Computed properties of FeCo15Ni4 (P4/mmm)

The starting structure is a calculated one from the Alexandria database (agm006033433).

How was it computed?
VASP relaxed the cell in r2SCAN, with PBE PAW potentials (Fe, Co, Ni), a 450 eV cutoff, Gaussian smearing of 0.1 eV. A copy was also relaxed with PBEsol (VASP) and the machine-learned potential PET-OMat-S.

Computing times, on virtual CPUs of a shared Intel Xeon server
Method | k-points | One run
r2SCAN (VASP) | 9×9×2 | 13 min on 16 CPUs
PBEsol (VASP) | 9×9×2 | 4.1 min on 16 CPUs
MS-B86bl (VASP) | 9×9×2 | 12 min on 16 CPUs
PET-OMat-S | n/a | under 1 s on 1 CPU
One run is the wall time to compute the 20-atom cell from scratch, at fixed geometry with those k-points, plus any analysis of its bands, orbitals and charges, which differs between methods.

r2SCAN tends to overstate a metal's moments. The spins were started parallel, and another order may lie lower.

Where are the atoms?
data_FeCo15Ni4
_symmetry_space_group_name_H-M 'P4/mmm'
_symmetry_Int_Tables_number 123
_cell_length_a 3.48
_cell_length_b 3.48
_cell_length_c 17.818
_cell_angle_alpha 90
_cell_angle_beta 90
_cell_angle_gamma 90
loop_
_atom_site_label
_atom_site_fract_x
_atom_site_fract_y
_atom_site_fract_z
Fe1 0 0 0
Co1 0.5 0.5 0
Co2 0 0.5 0.5
Co3 0.5 0.5 0.2022
Co4 0.5 0.5 0.4006
Co5 0 0.5 0.1054
Co6 0 0.5 0.3023
Ni1 0 0 0.2024
Ni2 0 0 0.4012

What does the calculation predict?
Formation energy (eV/atom): r2SCAN gives −0.023, PBEsol gives 0.011, PET-OMat-S gives 0.006
Spin moment per atom (μB): r2SCAN gives 1.68, PBEsol gives 1.46
Volume per atom (Å³): r2SCAN gives 10.79, PBEsol gives 10.41, PET-OMat-S gives 10.88
Bulk modulus (GPa): PET-OMat-S gives 180

It has no band gap in r2SCAN, and the states at the Fermi level are mainly Co d.

What is known of its stability?
At 0 K, PET-OMat-S finds no imaginary vibration in a supercell of 80 atoms.